Computed properties of KNaZnCdSbAs (P3m1)

KNaZnCdSbAs was derived from KNaCd2Sb2 (P-3m1) by making a 1 + 1 superlattice of Sb and Bi (0001) planes (on the ordered crystal's own axes), then replacing 50% of the Cd by Zn in an ordered pattern, then replacing Bi by As.

Method
The geometry is from r2SCAN (VASP, 450 eV cutoff) under symmetry constraints. Single-point runs followed with G0W0@HSE06 (VASP).

Computing times, on virtual CPUs of a shared Intel Xeon server
Method | k-points | One run
r2SCAN (VASP) | 9×9×4 | not given
r2SCAN+D3(BJ) (GPAW) | 9×9×4 | 4.5 min on 6 CPUs
mTASK (VASP) | 9×9×4 | not given
HSE06 (VASP) | 8×8×4 | not given
G0W0@HSE06 (VASP) | 4×4×2 | not given
evGW@r2SCAN (VASP) | 4×4×2 | not given
One run is the wall time to compute the 6-atom cell from scratch, at fixed geometry with those k-points, plus any analysis of its bands, orbitals and charges, which differs between methods. HSE06 (VASP) takes its exact exchange from every second k-point along each axis.

The G0W0@HSE06 gap is rough, as its basis and k-mesh aren't fully converged. Spin-orbit coupling is left out of the properties listed below, though the crystal holds Sb. Optical values are for the mean permittivity over polarisations, from direct transitions, broadened by 0.1 eV or more, and lack excitons, local fields and phonons. They have a k-mesh of their own (14×14×6), which can leave them a few per cent off. For G0W0@HSE06 they come from the transitions of r2SCAN, all moved by the difference between the direct gaps, which can jump by a few tenths of an eV where that gap changes its k-point or its bands. The onset of absorption is not the band gap. In tests on known crystals, it was typically 23% too low in PBEsol and 8% too low in r2SCAN.

Structure
data_KNaZnCdSbAs
_symmetry_space_group_name_H-M 'P3m1'
_symmetry_Int_Tables_number 156
_cell_length_a 4.511
_cell_length_b 4.511
_cell_length_c 9.367
_cell_angle_alpha 90
_cell_angle_beta 90
_cell_angle_gamma 120
loop_
_atom_site_label
_atom_site_fract_x
_atom_site_fract_y
_atom_site_fract_z
Na1 0 0 0.5063
K1 0 0 0.9901
Zn1 0.6667 0.3333 0.2844
Cd1 0.3333 0.6667 0.7076
As1 0.6667 0.3333 0.7379
Sb1 0.3333 0.6667 0.2737

Properties
Band gap (eV): r2SCAN gives 0.46, G0W0@HSE06 gives 0.97
Formation energy (eV/atom): r2SCAN gives −0.482
Volume per atom (Å³): r2SCAN gives 27.52
Onset of strong absorption (10 per μm), in eV: r2SCAN gives 1.95, G0W0@HSE06 gives 1.80

In r2SCAN the gap is direct; the valence edge is mainly As p and Sb p; the conduction edge is mainly Cd s and As s. evGW@r2SCAN tends to overestimate gaps. The self-consistent evGW@r2SCAN in the program VASP gives a band gap of 0.91 eV. All-electron WC in the program FLEUR disagrees on the band gap, giving 0.00 eV. PBEsol in the program VASP disagrees on the band gap, giving 0.07 eV.

Stability
At 0 K, the machine-learned potential PET-OMAD-S finds no imaginary vibration in a supercell of 24 atoms.